Relaxed structures: SnHgSeTe

A uniaxial stress strained SnHgSeTe along [001]. Positive strain is tensile. Indices refer to the conventional cell of the ordered crystal (Pmm2). The atoms and the rest of the lattice relaxed, so that the only stress is the imposed one.

SnHgSeTe (Pmm2), relaxed in r2SCAN (VASP):
{"group": "Pmm2", "cell": {"a": 4.431, "b": 5.77, "c": 4.561}, "sites": [["Hg", "1a", 0, 0, 0.8958], ["Se", "1c", 0.5, 0, 0.5445], ["Sn", "1d", 0.5, 0.5, 0.5441], ["Te", "1b", 0, 0.5, 0.0996]]}

SnHgSeTe (Pmm2), relaxed in SCAN (VASP):
{"group": "Pmm2", "cell": {"a": 4.394, "b": 5.724, "c": 4.532}, "sites": [["Hg", "1a", 0, 0, 0.9057], ["Se", "1c", 0.5, 0, 0.5445], ["Sn", "1d", 0.5, 0.5, 0.5406], ["Te", "1b", 0, 0.5, 0.0932]]}

SnHgSeTe (Pmm2), -1% uniaxial strain along [001], relaxed in r2SCAN (VASP):
{"group": "Pmm2", "cell": {"a": 4.443, "b": 5.778, "c": 4.515}, "sites": [["Hg", "1a", 0, 0, 0.8965], ["Se", "1c", 0.5, 0, 0.5422], ["Sn", "1d", 0.5, 0.5, 0.5472], ["Te", "1b", 0, 0.5, 0.0981]]}

SnHgSeTe (Pmm2), -1% uniaxial strain along [001], relaxed in PBEsol (VASP):
{"group": "Pmm2", "cell": {"a": 4.389, "b": 5.746, "c": 4.329}, "sites": [["Hg", "1b", 0, 0.5, 0.9096], ["Se", "1d", 0.5, 0.5, 0.5224], ["Sn", "1c", 0.5, 0, 0.5638], ["Te", "1a", 0, 0, 0.0882]]}

SnHgSeTe (Pmm2), -1% uniaxial strain along [001], relaxed in SCAN (VASP):
{"group": "Pmm2", "cell": {"a": 4.403, "b": 5.734, "c": 4.489}, "sites": [["Hg", "1a", 0, 0, 0.9082], ["Se", "1c", 0.5, 0, 0.5426], ["Sn", "1d", 0.5, 0.5, 0.5426], ["Te", "1b", 0, 0.5, 0.0906]]}

SnHgSeTe (Pmm2), -2% uniaxial strain along [001], relaxed in r2SCAN (VASP):
{"group": "Pmm2", "cell": {"a": 4.456, "b": 5.787, "c": 4.469}, "sites": [["Hg", "1a", 0, 0, 0.8974], ["Se", "1c", 0.5, 0, 0.5402], ["Sn", "1d", 0.5, 0.5, 0.5499], ["Te", "1b", 0, 0.5, 0.0965]]}

SnHgSeTe (Pmm2), -2% uniaxial strain along [001], relaxed in PBEsol (VASP):
{"group": "Pmm2", "cell": {"a": 4.408, "b": 5.752, "c": 4.285}, "sites": [["Hg", "1b", 0, 0.5, 0.9103], ["Se", "1d", 0.5, 0.5, 0.5208], ["Sn", "1c", 0.5, 0, 0.5653], ["Te", "1a", 0, 0, 0.0876]]}

SnHgSeTe (Pmm2), -2% uniaxial strain along [001], relaxed in SCAN (VASP):
{"group": "Pmm2", "cell": {"a": 4.416, "b": 5.743, "c": 4.444}, "sites": [["Hg", "1a", 0, 0, 0.9095], ["Se", "1c", 0.5, 0, 0.5404], ["Sn", "1d", 0.5, 0.5, 0.5453], ["Te", "1b", 0, 0.5, 0.0889]]}

SnHgSeTe (Pmm2), -3% uniaxial strain along [001], relaxed in r2SCAN (VASP):
{"group": "Pmm2", "cell": {"a": 4.471, "b": 5.795, "c": 4.424}, "sites": [["Hg", "1b", 0, 0.5, 0.8978], ["Se", "1d", 0.5, 0.5, 0.5379], ["Sn", "1c", 0.5, 0, 0.553], ["Te", "1a", 0, 0, 0.0953]]}

SnHgSeTe (Pmm2), -3% uniaxial strain along [001], relaxed in PBEsol (VASP):
{"group": "Pmm2", "cell": {"a": 4.427, "b": 5.759, "c": 4.241}, "sites": [["Hg", "1b", 0, 0.5, 0.9123], ["Se", "1d", 0.5, 0.5, 0.5191], ["Sn", "1c", 0.5, 0, 0.5663], ["Te", "1a", 0, 0, 0.0863]]}

SnHgSeTe (Pmm2), -3% uniaxial strain along [001], relaxed in SCAN (VASP):
{"group": "Pmm2", "cell": {"a": 4.43, "b": 5.753, "c": 4.399}, "sites": [["Hg", "1b", 0, 0.5, 0.9105], ["Se", "1d", 0.5, 0.5, 0.5381], ["Sn", "1c", 0.5, 0, 0.5482], ["Te", "1a", 0, 0, 0.0872]]}

SnHgSeTe (Pmm2), -3% uniaxial strain along [001], other dimensions held, relaxed in r2SCAN (VASP):
{"group": "Pmm2", "cell": {"a": 4.431, "b": 5.769, "c": 4.424}, "sites": [["Hg", "1b", 0, 0.5, 0.9027], ["Se", "1d", 0.5, 0.5, 0.5342], ["Sn", "1c", 0.5, 0, 0.5534], ["Te", "1a", 0, 0, 0.0937]]}

SnHgSeTe (Pmm2), -3% uniaxial strain along [001], other dimensions held, relaxed in PBEsol (VASP):
{"group": "Pmm2", "cell": {"a": 4.372, "b": 5.739, "c": 4.241}, "sites": [["Hg", "1b", 0, 0.5, 0.9195], ["Se", "1d", 0.5, 0.5, 0.515], ["Sn", "1c", 0.5, 0, 0.5656], ["Te", "1a", 0, 0, 0.0839]]}

SnHgSeTe (Pmm2), -3% uniaxial strain along [001], other dimensions held, relaxed in SCAN (VASP):
{"group": "Pmm2", "cell": {"a": 4.393, "b": 5.725, "c": 4.399}, "sites": [["Hg", "1a", 0, 0, 0.9136], ["Se", "1c", 0.5, 0, 0.5344], ["Sn", "1d", 0.5, 0.5, 0.5493], ["Te", "1b", 0, 0.5, 0.0867]]}
